Relaxed structures: In2NP

In In2NP, one N atom in 9 (site 1 of 3) was replaced by C, S or As. All runs used one cell of 36 atoms, in which the atoms and the lattice relaxed.

In2NP (P3m1), relaxed in r2SCAN+D3(BJ)-ATM:
{"group": "P3m1", "cell": {"a": 3.838, "c": 18.953}, "sites": [["In", "1a", 0, 0, 0.1605], ["In", "1a", 0, 0, 0.4954], ["In", "1a", 0, 0, 0.8284], ["In", "1c", "2/3", "1/3", 0.3507], ["In", "1c", "2/3", "1/3", 0.6856], ["In", "1c", "2/3", "1/3", 0.9716], ["N", "1a", 0, 0, 0.3808], ["N", "1a", 0, 0, 0.7151], ["N", "1c", "2/3", "1/3", 0.8569], ["P", "1a", 0, 0, 0.0276], ["P", "1c", "2/3", "1/3", 0.2162], ["P", "1c", "2/3", "1/3", 0.5512]]}

C substituting for N (site 1 of 3) in In2NP (P3m1), 1 in 9, relaxed in r2SCAN:
{"group": "P31m", "cell": {"a": 6.63, "c": 19.267}, "sites": [["C", "1a", 0, 0, 0.2857], ["In", "1a", 0, 0, 0.1728], ["In", "1a", 0, 0, 0.5054], ["In", "1a", 0, 0, 0.8418], ["In", "2b", "1/3", "2/3", 0.1726], ["In", "2b", "1/3", "2/3", 0.5084], ["In", "2b", "1/3", "2/3", 0.8392], ["In", "3c", 0, 0.3313, 0.3126], ["In", "3c", 0, 0.332, 0.6501], ["In", "3c", 0, 0.3363, 0.0288], ["N", "1a", 0, 0, 0.6188], ["N", "2b", "1/3", "2/3", 0.2848], ["N", "2b", "1/3", "2/3", 0.621], ["N", "3c", 0, 0.3379, 0.1398], ["P", "1a", 0, 0, 0.9722], ["P", "2b", "1/3", "2/3", 0.9695], ["P", "3c", 0, 0.3312, 0.7833], ["P", "3c", 0, 0.337, 0.4495]]}

C substituting for N (site 1 of 3) in In2NP (P3m1), 1 in 9, relaxed in PBEsol:
{"group": "P31m", "cell": {"a": 6.595, "c": 19.223}, "sites": [["C", "1a", 0, 0, 0.2858], ["In", "1a", 0, 0, 0.1729], ["In", "1a", 0, 0, 0.5053], ["In", "1a", 0, 0, 0.8422], ["In", "2b", "1/3", "2/3", 0.1727], ["In", "2b", "1/3", "2/3", 0.5085], ["In", "2b", "1/3", "2/3", 0.8393], ["In", "3c", 0, 0.3312, 0.3127], ["In", "3c", 0, 0.3319, 0.6499], ["In", "3c", 0, 0.3365, 0.029], ["N", "1a", 0, 0, 0.6187], ["N", "2b", "1/3", "2/3", 0.285], ["N", "2b", "1/3", "2/3", 0.6211], ["N", "3c", 0, 0.3375, 0.1401], ["P", "1a", 0, 0, 0.9722], ["P", "2b", "1/3", "2/3", 0.9693], ["P", "3c", 0, 0.3308, 0.7829], ["P", "3c", 0, 0.3372, 0.449]]}

C substituting for N (site 1 of 3) in In2NP (P3m1), 1 in 9, relaxed in r2SCAN+D3(BJ)-ATM:
{"group": "P31m", "cell": {"a": 6.607, "c": 19.22}, "sites": [["C", "1a", 0, 0, 0.2858], ["In", "1a", 0, 0, 0.1728], ["In", "1a", 0, 0, 0.5053], ["In", "1a", 0, 0, 0.842], ["In", "2b", "1/3", "2/3", 0.1727], ["In", "2b", "1/3", "2/3", 0.5085], ["In", "2b", "1/3", "2/3", 0.8392], ["In", "3c", 0, 0.3314, 0.3126], ["In", "3c", 0, 0.332, 0.6501], ["In", "3c", 0, 0.3364, 0.0288], ["N", "1a", 0, 0, 0.6188], ["N", "2b", "1/3", "2/3", 0.2849], ["N", "2b", "1/3", "2/3", 0.6211], ["N", "3c", 0, 0.3378, 0.1399], ["P", "1a", 0, 0, 0.9721], ["P", "2b", "1/3", "2/3", 0.9694], ["P", "3c", 0, 0.331, 0.7831], ["P", "3c", 0, 0.3371, 0.4493]]}

S substituting for N (site 1 of 3) in In2NP (P3m1), 1 in 9, relaxed in r2SCAN:
{"group": "P31m", "cell": {"a": 6.755, "c": 19.071}, "sites": [["In", "1a", 0, 0, 0.1575], ["In", "1a", 0, 0, 0.5031], ["In", "1a", 0, 0, 0.8405], ["In", "2b", "1/3", "2/3", 0.1673], ["In", "2b", "1/3", "2/3", 0.5094], ["In", "2b", "1/3", "2/3", 0.8365], ["In", "3c", 0, 0.3312, 0.6503], ["In", "3c", 0, 0.3382, 0.025], ["In", "3c", 0, 0.388, 0.3204], ["N", "1a", 0, 0, 0.6172], ["N", "2b", "1/3", "2/3", 0.2831], ["N", "2b", "1/3", "2/3", 0.6222], ["N", "3c", 0, 0.3352, 0.1402], ["P", "1a", 0, 0, 0.9742], ["P", "2b", "1/3", "2/3", 0.9701], ["P", "3c", 0, 0.3302, 0.7848], ["P", "3c", 0, 0.3393, 0.4526], ["S", "1a", 0, 0, 0.2906]]}

S substituting for N (site 1 of 3) in In2NP (P3m1), 1 in 9, relaxed in PBEsol:
{"group": "P31m", "cell": {"a": 6.725, "c": 19.002}, "sites": [["In", "1a", 0, 0, 0.1576], ["In", "1a", 0, 0, 0.503], ["In", "1a", 0, 0, 0.841], ["In", "2b", "1/3", "2/3", 0.167], ["In", "2b", "1/3", "2/3", 0.5095], ["In", "2b", "1/3", "2/3", 0.8364], ["In", "3c", 0, 0.3311, 0.6502], ["In", "3c", 0, 0.3385, 0.0251], ["In", "3c", 0, 0.3874, 0.3203], ["N", "1a", 0, 0, 0.6173], ["N", "2b", "1/3", "2/3", 0.283], ["N", "2b", "1/3", "2/3", 0.6225], ["N", "3c", 0, 0.3353, 0.1404], ["P", "1a", 0, 0, 0.9744], ["P", "2b", "1/3", "2/3", 0.9697], ["P", "3c", 0, 0.3297, 0.7846], ["P", "3c", 0, 0.3394, 0.4525], ["S", "1a", 0, 0, 0.291]]}

S substituting for N (site 1 of 3) in In2NP (P3m1), 1 in 9, relaxed in r2SCAN+D3(BJ)-ATM:
{"group": "P31m", "cell": {"a": 6.733, "c": 19.017}, "sites": [["In", "1a", 0, 0, 0.1576], ["In", "1a", 0, 0, 0.5031], ["In", "1a", 0, 0, 0.8407], ["In", "2b", "1/3", "2/3", 0.1672], ["In", "2b", "1/3", "2/3", 0.5095], ["In", "2b", "1/3", "2/3", 0.8364], ["In", "3c", 0, 0.3312, 0.6503], ["In", "3c", 0, 0.3383, 0.0251], ["In", "3c", 0, 0.388, 0.3203], ["N", "1a", 0, 0, 0.6173], ["N", "2b", "1/3", "2/3", 0.283], ["N", "2b", "1/3", "2/3", 0.6223], ["N", "3c", 0, 0.3353, 0.1404], ["P", "1a", 0, 0, 0.9743], ["P", "2b", "1/3", "2/3", 0.9699], ["P", "3c", 0, 0.3301, 0.7846], ["P", "3c", 0, 0.3392, 0.4524], ["S", "1a", 0, 0, 0.2908]]}

S substituting for N (site 1 of 3) in In2NP (P3m1), 1 in 9, relaxed in HSE06:
{"group": "P31m", "cell": {"a": 6.74, "c": 19.054}, "sites": [["In", "1a", 0, 0, 0.1576], ["In", "1a", 0, 0, 0.5033], ["In", "1a", 0, 0, 0.8404], ["In", "2b", "1/3", "2/3", 0.1673], ["In", "2b", "1/3", "2/3", 0.5095], ["In", "2b", "1/3", "2/3", 0.8367], ["In", "3c", 0, 0.3313, 0.6505], ["In", "3c", 0, 0.3378, 0.0252], ["In", "3c", 0, 0.3881, 0.3204], ["N", "1a", 0, 0, 0.6172], ["N", "2b", "1/3", "2/3", 0.2833], ["N", "2b", "1/3", "2/3", 0.622], ["N", "3c", 0, 0.3348, 0.14], ["P", "1a", 0, 0, 0.9737], ["P", "2b", "1/3", "2/3", 0.97], ["P", "3c", 0, 0.3305, 0.7845], ["P", "3c", 0, 0.3393, 0.4526], ["S", "1a", 0, 0, 0.2906]]}

As substituting for N (site 1 of 3) in In2NP (P3m1), 1 in 9, relaxed in r2SCAN:
{"group": "P31m", "cell": {"a": 6.743, "c": 19.177}, "sites": [["As", "1a", 0, 0, 0.2921], ["In", "1a", 0, 0, 0.1591], ["In", "1a", 0, 0, 0.5019], ["In", "1a", 0, 0, 0.8425], ["In", "2b", "1/3", "2/3", 0.1689], ["In", "2b", "1/3", "2/3", 0.5112], ["In", "2b", "1/3", "2/3", 0.8353], ["In", "3c", 0, 0.3299, 0.6507], ["In", "3c", 0, 0.3417, 0.0239], ["In", "3c", 0, 0.385, 0.3209], ["N", "1a", 0, 0, 0.6168], ["N", "2b", "1/3", "2/3", 0.2836], ["N", "2b", "1/3", "2/3", 0.6239], ["N", "3c", 0, 0.3413, 0.1371], ["P", "1a", 0, 0, 0.9749], ["P", "2b", "1/3", "2/3", 0.9673], ["P", "3c", 0, 0.3279, 0.7842], ["P", "3c", 0, 0.3428, 0.4542]]}

As substituting for N (site 1 of 3) in In2NP (P3m1), 1 in 9, relaxed in PBEsol:
{"group": "P31m", "cell": {"a": 6.71, "c": 19.127}, "sites": [["As", "1a", 0, 0, 0.2928], ["In", "1a", 0, 0, 0.1594], ["In", "1a", 0, 0, 0.5017], ["In", "1a", 0, 0, 0.8432], ["In", "2b", "1/3", "2/3", 0.1687], ["In", "2b", "1/3", "2/3", 0.5115], ["In", "2b", "1/3", "2/3", 0.8352], ["In", "3c", 0, 0.3297, 0.6503], ["In", "3c", 0, 0.3422, 0.0242], ["In", "3c", 0, 0.386, 0.3209], ["N", "1a", 0, 0, 0.6165], ["N", "2b", "1/3", "2/3", 0.2834], ["N", "2b", "1/3", "2/3", 0.6242], ["N", "3c", 0, 0.341, 0.1373], ["P", "1a", 0, 0, 0.9751], ["P", "2b", "1/3", "2/3", 0.9669], ["P", "3c", 0, 0.327, 0.7839], ["P", "3c", 0, 0.3432, 0.4539]]}

As substituting for N (site 1 of 3) in In2NP (P3m1), 1 in 9, relaxed in r2SCAN+D3(BJ)-ATM:
{"group": "P31m", "cell": {"a": 6.72, "c": 19.123}, "sites": [["As", "1a", 0, 0, 0.2923], ["In", "1a", 0, 0, 0.1592], ["In", "1a", 0, 0, 0.5018], ["In", "1a", 0, 0, 0.8428], ["In", "2b", "1/3", "2/3", 0.1688], ["In", "2b", "1/3", "2/3", 0.5113], ["In", "2b", "1/3", "2/3", 0.8351], ["In", "3c", 0, 0.3298, 0.6506], ["In", "3c", 0, 0.342, 0.0239], ["In", "3c", 0, 0.3852, 0.3209], ["N", "1a", 0, 0, 0.6167], ["N", "2b", "1/3", "2/3", 0.2835], ["N", "2b", "1/3", "2/3", 0.6241], ["N", "3c", 0, 0.3413, 0.1372], ["P", "1a", 0, 0, 0.9751], ["P", "2b", "1/3", "2/3", 0.9671], ["P", "3c", 0, 0.3275, 0.7841], ["P", "3c", 0, 0.3429, 0.454]]}
